Relaxed structures: AgCuNiAl

One point defect at a time was put into AgCuNiAl: Cu vacancy; Ag-on-Cu antisite. The perfect cell has 32 atoms. Its lattice was held, and the atoms relaxed.

A neutral Cu vacancy in AgCuNiAl (F-43m), 32-atom cell, relaxed in PBE (VASP):
{"group": "F-43m", "cell": {"a": 12.033}, "sites": [["Ag", "16e", 0.1111, 0.1111, 0.8889], ["Ag", "16e", 0.1276, 0.1276, 0.3724], ["Al", "4c", 0.25, 0.25, 0.25], ["Al", "4d", 0.25, 0.25, 0.75], ["Al", "24f", 0, 0, 0.2565], ["Cu", "4b", 0, 0, 0.5], ["Cu", "24g", 0.0085, 0.25, 0.75], ["Ni", "16e", 0.1251, 0.1251, 0.6251], ["Ni", "16e", 0.1271, 0.1271, 0.1271]]}

A neutral Ag-on-Cu antisite in AgCuNiAl (F-43m), 32-atom cell, relaxed in PBE (VASP):
{"group": "F-43m", "cell": {"a": 12.033}, "sites": [["Ag", "4a", 0, 0, 0], ["Ag", "16e", 0.1245, 0.1245, 0.3755], ["Ag", "16e", 0.1287, 0.1287, 0.8713], ["Al", "4c", 0.25, 0.25, 0.25], ["Al", "4d", 0.25, 0.25, 0.75], ["Al", "24f", 0, 0, 0.2497], ["Cu", "4b", 0, 0, 0.5], ["Cu", "24g", 0.0011, 0.25, 0.25], ["Ni", "16e", 0.1244, 0.1244, 0.6244], ["Ni", "16e", 0.1287, 0.1287, 0.1287]]}
